Relaxed structures: Pd8Si2S

One point defect at a time was put into Pd8Si2S: Si vacancy; Pd-on-Si antisite; Pd vacancy (13-fold site). The perfect cell has 33 atoms. Its lattice was held, and the atoms relaxed.

Pd8Si2S (P-1), relaxed in r2SCAN:
{"group": "P-1", "cell": {"a": 3.939, "b": 5.833, "c": 7.594, "alpha": 73.21, "beta": 74.97, "gamma": 90.0}, "sites": [["Pd", "2i", 0.0925, 0.4639, 0.8152], ["Pd", "2i", 0.172, 0.9695, 0.6563], ["Pd", "2i", 0.2936, 0.6794, 0.4131], ["Pd", "2i", 0.4669, 0.2215, 0.0661], ["S", "1a", 0, 0, 0], ["Si", "2i", 0.3182, 0.3014, 0.3632]]}

Pd8Si2S (started in P-1), relaxed in PBEsol (doubtful: it relaxed to a cell whose proportions differ from the given one's by over 8%):
{"group": "C2/m", "cell": {"a": 14.507, "b": 3.975, "c": 5.69, "beta": 107.63}, "sites": [["Pd", "4i", 0.0314, 0.5, 0.7797], ["Pd", "4i", 0.0926, 0, 0.4524], ["Pd", "4i", 0.168, 0, 0.9678], ["Pd", "4i", 0.206, 0.5, 0.3148], ["S", "2a", 0, 0, 0], ["Si", "4i", 0.1812, 0.5, 0.6993]]}

A neutral Si vacancy in Pd8Si2S (P-1), 33-atom cell, relaxed in r2SCAN:
32
Lattice="1.7548 -3.9394 -5.5624 7.3342 1.9697 0.0131 5.5794 -5.9091 5.5754" pbc="T T T"
S 1.889 -3.962 -5.269
Pd 9.59 -1.951 -2.936
Pd 6.807 -5.973 -2.689
Pd 6.753 -1.863 -2.525
Pd 4.891 -3.969 -2.025
Pd 12.218 -5.949 -1.791
Si 10.531 -3.93 -1.756
Si 3.226 -1.964 -1.599
Pd 8.173 -3.914 -1.296
Pd 8.201 -7.943 -1.157
Pd 8.212 0.06 -1.128
S 7.167 -5.906 -0.347
Pd 9.898 -5.863 -0.196
Pd 9.913 -2.025 -0.199
Pd 2.622 0.026 0.037
Pd 4.72 -5.882 0.08
Pd 4.851 -2.135 0.105
S 7.335 -1.943 0.075
Pd 12.087 -7.775 0.28
Pd 6.499 -7.762 1.225
Pd 6.569 -4.072 1.222
Pd 6.285 0.002 1.182
Si 4.18 -3.978 1.645
Si 11.446 -5.892 1.731
Pd 2.497 -2.076 1.724
Pd 9.739 -7.749 1.831
Pd 9.769 -3.977 1.837
Pd 7.856 -1.98 2.574
Pd 7.864 -5.899 2.843
Pd 5.062 -5.923 2.885
Pd 10.477 -5.857 3.937
Si 8.799 -3.946 4.012

A neutral Si vacancy in Pd8Si2S (P-1), 33-atom cell, relaxed in PBEsol (doubtful: it relaxed to a cell whose proportions differ from the given one's by over 8%):
32
Lattice="1.7341 -3.9749 -5.4194 7.2534 1.9874 0.0145 5.5193 -5.9623 5.4339" pbc="T T T"
S 8.94 -2.017 -5.276
Pd 2.265 -3.976 -3.016
Pd 6.718 -6.06 -2.557
Pd 6.677 -1.863 -2.392
Pd 4.874 -4.015 -2.053
Pd 12.053 -5.988 -1.718
Si 10.409 -3.962 -1.744
Si 3.197 -1.995 -1.573
Pd 8.042 -3.949 -1.284
Pd 8.109 -8.011 -1.054
Pd 8.14 0.053 -1.019
Pd 9.808 -2.069 -0.265
S 7.149 -5.949 -0.246
Pd 9.729 -5.886 -0.196
Pd 4.709 -5.923 0.09
Pd 4.845 -2.19 0.091
S 7.261 -1.964 0.051
Pd 2.609 0.037 0.078
Pd 12.013 -7.825 0.296
Pd 6.439 -7.804 1.247
Pd 6.522 -4.116 1.214
Pd 6.198 -0.024 1.185
Si 4.139 -4.034 1.605
Pd 2.475 -2.133 1.611
Pd 9.634 -7.793 1.742
Si 11.319 -5.909 1.697
Pd 9.652 -3.991 1.772
Pd 7.763 -1.99 2.453
Pd 7.788 -5.95 2.776
Pd 12.239 -3.982 2.949
Pd 10.367 -5.911 3.88
Si 8.697 -3.98 3.929

A neutral Pd-on-Si antisite in Pd8Si2S (P-1), 33-atom cell, relaxed in r2SCAN:
33
Lattice="1.7548 -3.9394 -5.5624 7.3342 1.9697 0.0131 5.5794 -5.9091 5.5754" pbc="T T T"
S 9.065 -1.99 -5.374
Pd 6.393 -3.969 -3.971
Pd 9.518 -1.878 -3.037
Pd 6.847 -6.251 -2.634
Pd 6.678 -1.77 -2.45
Pd 4.708 -4.023 -1.946
Si 10.459 -3.949 -1.78
Pd 12.113 -5.876 -1.749
Si 3.186 -1.934 -1.674
Pd 8.112 -3.987 -1.61
Pd 8.213 0.15 -1.355
Pd 8.229 -7.935 -0.928
S 7.146 -5.86 -0.296
Pd 9.742 -2.056 -0.254
S 7.232 -2.172 -0.16
Pd 9.814 -5.766 -0.053
Pd 4.773 -2.204 0.039
Pd 2.504 -0.066 -0.017
Pd 4.651 -5.865 0.13
Pd 12.189 -7.596 0.313
Pd 7.22 -0.251 1.123
Pd 6.513 -4.042 1.184
Pd 6.493 -7.603 1.328
Si 4.041 -3.996 1.594
Pd 2.523 -2.101 1.74
Pd 9.771 -7.769 1.809
Si 11.435 -5.772 1.812
Pd 9.775 -3.91 1.909
Pd 7.912 -5.769 2.785
Pd 7.804 -2.223 2.823
Pd 5.042 -5.741 2.957
Pd 10.446 -5.795 4.016
Si 8.817 -3.969 4.17

A neutral Pd-on-Si antisite in Pd8Si2S (P-1), 33-atom cell, relaxed in PBEsol (doubtful: it relaxed to a cell whose proportions differ from the given one's by over 8%):
33
Lattice="1.7341 -3.9749 -5.4194 7.2534 1.9874 0.0145 5.5193 -5.9623 5.4339" pbc="T T T"
Pd 6.207 -3.978 -3.9
Pd 9.456 -1.976 -3.088
Pd 6.609 -6.143 -2.406
Pd 6.499 -1.861 -2.214
Pd 4.648 -4.059 -1.833
Pd 8.042 -3.988 -1.678
Si 10.38 -3.985 -1.7
Pd 11.967 -5.924 -1.642
Si 3.278 -1.972 -1.592
Pd 8.253 0 -1.539
Pd 4.814 0.099 -1.405
Pd 8.144 -7.909 -1.067
Pd 9.615 -2.102 -0.264
S 7.219 -5.794 -0.12
Pd 9.66 -5.799 -0.083
Pd 2.333 -0.069 -0.097
S 7.2 -9.85 0.048
S 7.253 -2.34 0.088
Pd 4.646 -5.914 0.208
Pd 4.812 -2.243 0.159
Pd 12.071 -7.656 0.364
Pd 6.995 -0.153 0.742
Pd 6.487 -7.691 1.154
Pd 6.349 -4.121 1.422
Si 3.972 -4.015 1.625
Pd 2.421 -2.113 1.632
Pd 9.666 -7.886 1.697
Si 11.335 -5.866 1.819
Pd 9.691 -3.933 1.869
Pd 7.941 -5.889 2.589
Pd 7.737 -2.098 2.562
Pd 12.204 -3.934 3.102
Si 8.715 -3.982 4.04

A neutral Pd vacancy (13-fold site) in Pd8Si2S (P-1), 33-atom cell, relaxed in r2SCAN:
32
Lattice="1.7548 -3.9394 -5.5624 7.3342 1.9697 0.0131 5.5794 -5.9091 5.5754" pbc="T T T"
Si 6.052 -3.898 -3.911
Pd 8.545 -3.419 -3.879
Pd 4.203 -1.962 -3.73
Pd 6.728 -5.899 -2.783
Pd 6.638 -2.021 -2.339
Pd 12.181 -5.915 -1.868
Pd 4.702 -4.053 -1.926
Si 10.477 -4.022 -1.754
Si 3.006 -1.948 -1.719
Pd 8.229 -7.767 -1.365
Pd 8.145 -4.126 -1.177
Pd 8.068 0.067 -0.855
Pd 9.807 -2.024 -0.356
Pd 2.631 0.09 -0.181
S 7.284 -9.626 -0.105
Pd 9.988 -5.956 -0.144
S 7.331 -2.064 -0.011
Pd 4.699 -1.979 0.002
Pd 4.778 -6.006 0.147
S 7.399 -6.032 0.209
Pd 12.173 -7.8 0.287
Pd 6.366 -3.968 1.126
Si 4.049 -3.953 1.515
Pd 2.388 -2.014 1.639
Si 11.662 -5.909 1.746
Pd 9.783 -3.908 1.712
Pd 6.841 -8.37 1.948
Pd 7.792 -1.964 2.487
Pd 7.862 -5.855 2.573
Pd 5.045 -5.884 2.961
Pd 10.451 -5.8 3.764
Si 8.83 -3.895 3.885

A neutral Pd vacancy (13-fold site) in Pd8Si2S (P-1), 33-atom cell, relaxed in PBEsol (doubtful: it relaxed to a cell whose proportions differ from the given one's by over 8%):
32
Lattice="1.7341 -3.9749 -5.4194 7.2534 1.9874 0.0145 5.5193 -5.9623 5.4339" pbc="T T T"
Si 6.056 -3.963 -3.797
Pd 8.575 -3.364 -3.678
Pd 4.172 -1.994 -3.671
Pd 6.617 -5.981 -2.574
Pd 6.557 -2.044 -2.244
Pd 4.663 -4.07 -1.858
Pd 12.032 -6.001 -1.801
Si 10.339 -4.029 -1.71
Si 2.957 -1.939 -1.679
Pd 8.023 -4.14 -1.075
Pd 7.876 0.066 -0.819
Pd 9.63 -2.006 -0.409
Pd 2.566 0.051 -0.187
S 7.265 -9.707 -0.071
Pd 9.852 -6.011 -0.135
S 7.223 -6.092 0.041
S 7.218 -2.062 0.045
Pd 4.687 -1.973 0.048
Pd 4.762 -6.06 0.117
Pd 12.102 -7.903 0.287
Pd 6.291 -4 1.118
Si 3.98 -3.987 1.451
Pd 9.654 -3.917 1.607
Pd 2.372 -2.049 1.576
Si 11.561 -5.968 1.682
Pd 6.789 -8.452 1.923
Pd 7.798 -5.921 2.386
Pd 7.683 -1.965 2.406
Pd 4.982 -5.939 2.902
Pd 10.338 -5.861 3.67
Si 8.764 -3.959 3.785
Pd 6.436 -3.908 4.089
